Cubic Ba7Sr from first principles

This crystal was modelled from Sr (Fm-3m) by replacing 87.5% of the Sr by Ba in an ordered pattern.

r2SCAN: meta-GGA DFT (VASP), gave the structure
PBEsol: plane-wave DFT (VASP), relaxed for itself
PET-OMAD-S: machine-learned potential, relaxed for itself

Computing times, on virtual CPUs of a shared server
Method | k-points | One run
r2SCAN (VASP) | 6×6×6 | not given
r2SCAN (GPAW) | 6×6×6 | 3.7 min on 8 CPUs
PBEsol (VASP) | 6×6×6 | not given
PET-OMAD-S | n/a | under 1 s on 1 CPU
One run is the wall time to compute the 8-atom cell from scratch, at fixed geometry with those k-points, plus any analysis of its bands, orbitals and charges, which differs between methods.

The density of states is a broadened average over interpolated bands, and can be 20% or more from the value at the Fermi level itself.

{"space_group": "Fm-3m (No. 225)", "abc_angstrom": [12.8, 12.8, 12.8], "angles": [90, 90, 90], "sites": [["Ba", "24d", 0, 0.25, 0.25], ["Ba", "4a", 0, 0, 0], ["Sr", "4b", 0, 0, 0.5]]}

Property | r2SCAN | PBEsol | PET-OMAD-S
Formation energy (eV/atom) | 0.031 | 0.017 | −0.001
Volume per atom (Å³) | 65.54 | 57.74 | 57.89
Bulk modulus (GPa) | n/a | 9 | 7
Density of states within 0.4 eV of E_F (states/eV per atom) | 1.62 | 1.66 | n/a
Shear modulus (GPa) | n/a | 4 | 5

It has no band gap in r2SCAN, and the states at the Fermi level are mainly Ba d. Local-orbital AM05 in the program SIESTA disagrees on the volume per atom, giving 50.91 Å³.

At 0 K, PBEsol finds no imaginary vibration at the zone centre. In r2SCAN it is unstable against its elements.